Relaxed structures: CsSi

Biaxial strain was applied to CsSi in the (100) plane. Positive strain is tensile. The atoms and the rest of the lattice relaxed, so that the only stress is the imposed one.

CsSi (I41/acd), relaxed in PBEsol (GPAW):
{"group": "I4_1/acd", "origin": 2, "cell": {"a": 11.195, "c": 18.215}, "sites": [["Cs", "16e", 0.1412, 0, 0.75], ["Cs", "16f", 0.1202, 0.1298, 0.125], ["Si", "32g", 0.0571, 0.1575, 0.9219]]}

CsSi (I41/acd), +0.75% biaxial strain in the (100) plane, relaxed in PBEsol (GPAW):
{"group": "Ibca", "cell": {"a": 11.124, "b": 11.279, "c": 18.351}, "sites": [["Cs", "8c", 0.141, 0, 0.25], ["Cs", "8d", 0.25, 0.109, 0], ["Cs", "16f", 0.1194, 0.1286, 0.6246], ["Si", "16f", 0.0576, 0.1583, 0.4213], ["Si", "16f", 0.0931, 0.1932, 0.8282]]}

CsSi (I41/acd), +1.5% biaxial strain in the (100) plane, relaxed in PBEsol (GPAW):
{"group": "Ibca", "cell": {"a": 11.058, "b": 11.363, "c": 18.488}, "sites": [["Cs", "8c", 0.1407, 0, 0.25], ["Cs", "8d", 0.25, 0.109, 0], ["Cs", "16f", 0.1188, 0.1277, 0.6244], ["Si", "16f", 0.0582, 0.1591, 0.4208], ["Si", "16f", 0.0937, 0.1935, 0.8283]]}

CsSi (I41/acd), +2.25% biaxial strain in the (100) plane, relaxed in PBEsol (GPAW):
{"group": "Ibca", "cell": {"a": 10.983, "b": 11.447, "c": 18.625}, "sites": [["Cs", "8c", 0.1406, 0, 0.25], ["Cs", "8d", 0.25, 0.1095, 0], ["Cs", "16f", 0.1175, 0.1263, 0.6237], ["Si", "16f", 0.0586, 0.1597, 0.4204], ["Si", "16f", 0.0944, 0.1938, 0.8285]]}

CsSi (I41/acd), +2.25% biaxial strain in the (100) plane, other dimensions held, relaxed in PBEsol (GPAW):
{"group": "Ibca", "cell": {"a": 11.195, "b": 11.447, "c": 18.625}, "sites": [["Cs", "8c", 0.1394, 0, 0.25], ["Cs", "8d", 0.25, 0.1108, 0], ["Cs", "16f", 0.1202, 0.1268, 0.6243], ["Si", "16f", 0.0578, 0.1596, 0.4206], ["Si", "16f", 0.0925, 0.1935, 0.8287]]}
